Relaxed structures: Ga3InO6

Hydrostatic pressure was applied to Ga3InO6. The atoms and the lattice relaxed at each pressure.

Ga3InO6 (Cm), at 2.5 GPa, relaxed in PBE (Quantum ESPRESSO):
{"group": "Cm", "cell": {"a": 12.675, "b": 3.159, "c": 5.977, "beta": 102.99}, "sites": [["Ga", "2a", 0.0869, 0, 0.7933], ["Ga", "2a", 0.3454, 0, 0.6921], ["Ga", "2a", 0.4032, 0.5, 0.2011], ["In", "2a", 0.156, 0.5, 0.3182], ["O", "2a", 0.0056, 0.5, 0.7417], ["O", "2a", 0.1681, 0, 0.0901], ["O", "2a", 0.1773, 0, 0.5815], ["O", "2a", 0.3331, 0.5, 0.4484], ["O", "2a", 0.3408, 0.5, 0.8879], ["O", "2a", 0.4836, 0, 0.2458]]}

Ga3InO6 (Cm), at 5 GPa, relaxed in PBE (Quantum ESPRESSO):
{"group": "Cm", "cell": {"a": 12.574, "b": 3.146, "c": 5.955, "beta": 103.1}, "sites": [["Ga", "2a", 0.0875, 0, 0.7937], ["Ga", "2a", 0.345, 0, 0.6924], ["Ga", "2a", 0.4021, 0.5, 0.2006], ["In", "2a", 0.1559, 0.5, 0.3171], ["O", "2a", 0.0057, 0.5, 0.7434], ["O", "2a", 0.1707, 0, 0.09], ["O", "2a", 0.1768, 0, 0.5801], ["O", "2a", 0.3337, 0.5, 0.4501], ["O", "2a", 0.3392, 0.5, 0.8876], ["O", "2a", 0.4834, 0, 0.2451]]}

Ga3InO6 (Cm), at 7.5 GPa, relaxed in PBE (Quantum ESPRESSO):
{"group": "Cm", "cell": {"a": 12.475, "b": 3.135, "c": 5.936, "beta": 103.24}, "sites": [["Ga", "2a", 0.0882, 0, 0.7944], ["Ga", "2a", 0.3447, 0, 0.6924], ["Ga", "2a", 0.4009, 0.5, 0.1997], ["In", "2a", 0.1558, 0.5, 0.3162], ["O", "2a", 0.0059, 0.5, 0.7457], ["O", "2a", 0.1734, 0, 0.0903], ["O", "2a", 0.1763, 0, 0.5786], ["O", "2a", 0.3342, 0.5, 0.4516], ["O", "2a", 0.3376, 0.5, 0.8868], ["O", "2a", 0.483, 0, 0.2442]]}
